Computed properties of Ti2NbSnS8 (P-1)

This crystal was derived from TiSnS4 (C2/m; itself made from SnS2 by substitution) by replacing 50% of the Sn by Nb in an ordered pattern.

Method
PBE+D3(BJ): plane-wave DFT (VASP), gave the structure

Computing times, on virtual CPUs of a shared server
Method | k-points | One run
PBE+D3(BJ) (VASP) | 6×6×5 | 3.2 min on 6 CPUs
r2SCAN+rVV10 (VASP) | 6×6×5 | 3.5 min on 16 CPUs
One run is the wall time to compute the 12-atom cell from scratch, at fixed geometry with those k-points, plus any analysis of its bands, orbitals and charges, which differs between methods.

The density of states is a broadened average over interpolated bands, and can be 20% or more from the value at the Fermi level itself. The orbitals' densities at the program's own Fermi level add up to more than the PBE+D3(BJ) density of states. Two such values in three are over 10% too low, and some by half. The formation energy's elemental references include the S8 molecule.

Structure
data_Ti2NbSnS8
_symmetry_space_group_name_H-M 'P-1'
_symmetry_Int_Tables_number 2
_cell_length_a 6.575
_cell_length_b 6.578
_cell_length_c 6.966
_cell_angle_alpha 105.01
_cell_angle_beta 105.11
_cell_angle_gamma 116.08
loop_
_atom_site_label
_atom_site_fract_x
_atom_site_fract_y
_atom_site_fract_z
S1 0.1968 0.4568 0.1518
S2 0.2822 0.0225 0.3273
S3 0.1969 0.4509 0.6757
S4 0.296 0.041 0.8319
Ti1 0 0 0.5
Ti2 0.5 0.5 0
Nb1 0 0 0
Sn1 0.5 0.5 0.5

Stability
Its PBE+D3(BJ) energy of mixing from TiSnS4 and TiNbS4 in the C2/m structure is +32 meV/atom.

Properties
Formation energy (eV/atom): PBE+D3(BJ) gives −1.050
Volume per atom (Å³): PBE+D3(BJ) gives 19.65
Density of states within 0.4 eV of E_F (states/eV per atom): PBE+D3(BJ) gives 0.33

It has no band gap in PBE+D3(BJ), and the states at the Fermi level are mainly Ti d and Nb d.